CaB2F8 (P-3m1)

CaB2F8 was derived from SrB2F8 (P-3m1) by replacing Sr by Ca.

r2SCAN+rVV10: meta-GGA DFT (VASP), gave the structure
HSE06: hybrid DFT (VASP), at the r2SCAN+rVV10 geometry
rev-vdW-DF2: plane-wave DFT (VASP), relaxed for itself
MN15-L: meta-GGA DFT (VASP), at the r2SCAN+rVV10 geometry

Computing times, on virtual CPUs of a shared Intel Xeon server
Method | k-points | One run
r2SCAN+rVV10 (VASP) | 5×5×6 | 3.6 min on 2 CPUs
rev-vdW-DF2 (VASP) | 5×5×6 | 2 min on 8 CPUs
MN15-L (VASP) | 5×5×6 | 22 min on 2 CPUs
DD-r2SCANH (VASP) | 3×3×3 | 6 min on 2 CPUs
HSE06 (VASP) | 3×3×3 | 5.5 min on 2 CPUs
HSE06+BSE (VASP) | 4×4×4 | 6.9 min on 16 CPUs
One run is the wall time to compute the 11-atom cell from scratch, at fixed geometry with those k-points, plus any analysis of its bands, orbitals and charges, which differs between methods. One run of DD-r2SCANH (VASP) leaves out the run for its permittivity. The time of a method with +BSE in its name includes its semilocal bands and screening, but not the run whose gap it borrows.

MN15-L is a nonseparable meta-GGA of the Minnesota family, fitted mostly to molecules. MN15-L typically makes a semiconductor's gap 0.5 eV too narrow.

Property | Method and value
Band gap (eV) | r2SCAN+rVV10 gives 8.74, HSE06 gives 10.44, rev-vdW-DF2 gives 7.82, MN15-L gives 7.96
Formation energy (eV/atom) | r2SCAN+rVV10 gives −3.439, rev-vdW-DF2 gives −3.264
Volume per atom (Å³) | r2SCAN+rVV10 gives 11.55, rev-vdW-DF2 gives 12.39
Harmonic-mean electron mass (m_e) | r2SCAN+rVV10 gives 0.897

In r2SCAN+rVV10 the valence edge is mainly F p. The hybrid DD-r2SCANH in the program VASP disagrees on the band gap, giving 14.60 eV. Local-orbital LDA in the program SIESTA disagrees on the volume per atom, giving 10.54 Å³. Excitons were added by the Bethe-Salpeter equation (HSE06+BSE, in VASP), on PBEsol bands moved rigidly to the gap of HSE06. In tests, such excitons' binding energies lay up to 35% above those of published calculations. The ions are held still. In a polar crystal their screening weakens the real binding, at times severalfold if it is well under 1 eV. The equation's k-mesh and limited bands can put its refractive index 5% off, or 10% near the absorption edge. HSE06's gap is often 1 to 3 eV too narrow in a wide-gap crystal, and about 1 eV in a thin film, which puts the excitons too low by as much, and an index up to 15% too high. In HSE06+BSE, the lowest direct exciton's binding energy is 1.84 eV, the lowest bright exciton's energy is 8.96 eV and the mean refractive index at 589 nm is 1.43. The binding energy counts from the smallest direct gap, and that exciton is dark or weak.

The crystal is trigonal (P-3m1). Its primitive cell in fractional coordinates:
a, b, c = 5.61, 5.61, 4.663 Å; α, β, γ = 90°, 90°, 120°
B 0.3333 0.6667 0.3646
B 0.6667 0.3333 0.6354
F 0.3333 0.6667 0.6582
F 0.6667 0.3333 0.3418
F 0.1968 0.8032 0.257
F 0.8032 0.1968 0.743
F 0.1968 0.3936 0.257
F 0.8032 0.6064 0.743
F 0.6064 0.8032 0.257
F 0.3936 0.1968 0.743
Ca 0 0 0

Ca has 6 F at 2.26 Å; B has 4 F at 1.37 to 1.42 Å.